Cubic BaAu from first principles

BaAu was modelled from BaAu (Pnma) by relaxing it anew from the CsCl type structure.

Structure relaxed by r2SCAN in the program VASP. Also run on that structure: the hybrid HSE06 (VASP). Relaxed separately: PBEsol (Quantum ESPRESSO) and the machine-learned potential PET-MAD-S 1.6.

Computing times, on virtual CPUs of a shared Intel Xeon server
Method | k-points | One run
r2SCAN (VASP) | 10×10×10 | not given
r2SCAN (GPAW) | 10×10×10 | 71 s on 2 CPUs
PBEsol (Quantum ESPRESSO) | 10×10×10 | not given
r2SCAN+D3(BJ) (VASP) | 10×10×10 | not given
HSE06 (VASP) | 8×8×8 | not given
N12-SX (VASP) | 8×8×8 | not given
PET-MAD-S 1.6 | n/a | under 1 s on 1 CPU
One run is the wall time to compute the 2-atom cell from scratch, at fixed geometry with those k-points, plus any analysis of its bands, orbitals and charges, which differs between methods. HSE06 (VASP) takes its exact exchange from every second k-point along each axis. N12-SX (VASP) takes its exact exchange from every second k-point along each axis.

The Fermi velocity is from interpolated bands, which at times puts it 10 to 20% too low. HSE06 tends to make a metal's bands too wide and its moments too large, so a GGA is often nearer to measurement. The density of states is a broadened average over interpolated bands, and can be 20% or more from the value at the Fermi level itself.

The crystal is cubic (Pm-3m). Its primitive cell in POSCAR format:
BaAu
1.0
3.9823 0 0
0 3.9823 0
0 0 3.9823
Ba Au
1 1
Direct
0 0 0
0.5 0.5 0.5

Property | Method and value
Formation energy (eV/atom) | r2SCAN gives −0.775, PBEsol gives −0.630, PET-MAD-S 1.6 gives −0.820
Volume per atom (Å³) | r2SCAN gives 31.58, PBEsol gives 30.07, PET-MAD-S 1.6 gives 31.49
Bulk modulus (GPa) | PBEsol gives 40, PET-MAD-S 1.6 gives 42
Density of states at E_F (states/eV per atom) | r2SCAN gives 0.80, HSE06 gives 0.65, PBEsol gives 0.80
Shear modulus (GPa) | PBEsol gives 16, PET-MAD-S 1.6 gives 20
Debye temperature from elasticity (K) | PBEsol gives 143, PET-MAD-S 1.6 gives 157
Highest phonon at Γ (cm⁻¹) | PBEsol gives 80, PET-MAD-S 1.6 gives 79
Mean Fermi velocity (10⁵ m/s) | r2SCAN gives 6.3, HSE06 gives 7.8, PBEsol gives 6.2

It has no band gap in r2SCAN, and the states at the Fermi level are mainly Au p and Ba d. It has none in HSE06 or N12-SX either.

At 0 K, PBEsol finds no imaginary vibration at the zone centre. In r2SCAN another structure, of space group Pnma, lies 27 meV/atom lower.